Crystal record: W2MoSi (Ama2)

This crystal was modelled from V2MoSi (Ama2) by replacing V by W.

How was it computed?
We optimised the atoms and lattice with plane-wave r2SCAN, keeping the symmetry. For comparison we relaxed it with the hybrid HSE06.

Computing times, on virtual CPUs of a shared AMD EPYC server
Method | k-points | One run
r2SCAN | 8×8×8 | 1.7 min on 1 CPU
r2SCAN+SOC | 8×8×8 | 1.8 min on 2 CPUs
HSE06 | 7×7×7 | 67 s on 6 CPUs
HSEsol | 7×7×7 | 67 s on 6 CPUs
PBEsol+DMFT (w2dynamics) | 8×8×8 | not given
One run is the wall time to compute the 8-atom cell from scratch, at fixed geometry with those k-points, plus any analysis of its bands, orbitals and charges, which differs between methods. DMFT's k-points and times are for primitive cells, which can have fewer atoms, and one run covers its bands and all the iterations of its loop.

The resistivity is only the part that phonons cause in a perfect, ordered crystal, by the Boltzmann equation with harmonic phonons and no thermal expansion. In tests, half of 74 compounds measured 1.1 to 2 times r2SCAN's value, or 1.2 to 2.1 times PBEsol's, in part from their defects. A quarter measured more, carbides often several times as much, and a few about a third less than was computed. Spin-orbit coupling is left out, and can matter with W: in tests with Ta, W, Re, Ir and Pt, leaving it out put the resistivity 4 to 36% low. The mean over directions is the inverse of the mean conductivity, and is near a polycrystal's value. HSE06 tends to make a metal's bands too wide and its moments too large, so a GGA is often nearer to measurement.

What does the calculation predict?
Property | Method and value
Formation energy (eV/atom) | r2SCAN gives −0.149, HSE06 gives −0.147
Volume per atom (Å³) | r2SCAN gives 14.74, HSE06 gives 14.61
Resistivity from phonons at 300 K (mean over directions), in μΩ cm | r2SCAN gives 14.0

It has no band gap in r2SCAN, and the states at the Fermi level are mainly W d and Mo d. It has none in HSE06 or HSEsol either. Dynamical mean-field theory (PBEsol+DMFT in w2dynamics; U = 3.2 eV and J = 0.53 eV on Mo d) describes the paramagnet at 600 K. Such results depend on U and J. The paramagnet is a Fermi liquid. It has a mass enhancement of 1.0 and no large unscreened d moment.

What is known of its stability?
At 0 K, r2SCAN finds no imaginary vibration in a supercell of 216 atoms.

Where are the atoms?
data_W2MoSi
_symmetry_space_group_name_H-M 'Ama2'
_symmetry_Int_Tables_number 40
_cell_length_a 4.926
_cell_length_b 6.92
_cell_length_c 6.92
_cell_angle_alpha 90
_cell_angle_beta 90
_cell_angle_gamma 90
loop_
_atom_site_label
_atom_site_fract_x
_atom_site_fract_y
_atom_site_fract_z
Si1 0.75 0.2483 0.2485
W1 0 0 0.9974
W2 0.25 0.3756 0.1241
Mo1 0.25 0.1254 0.3741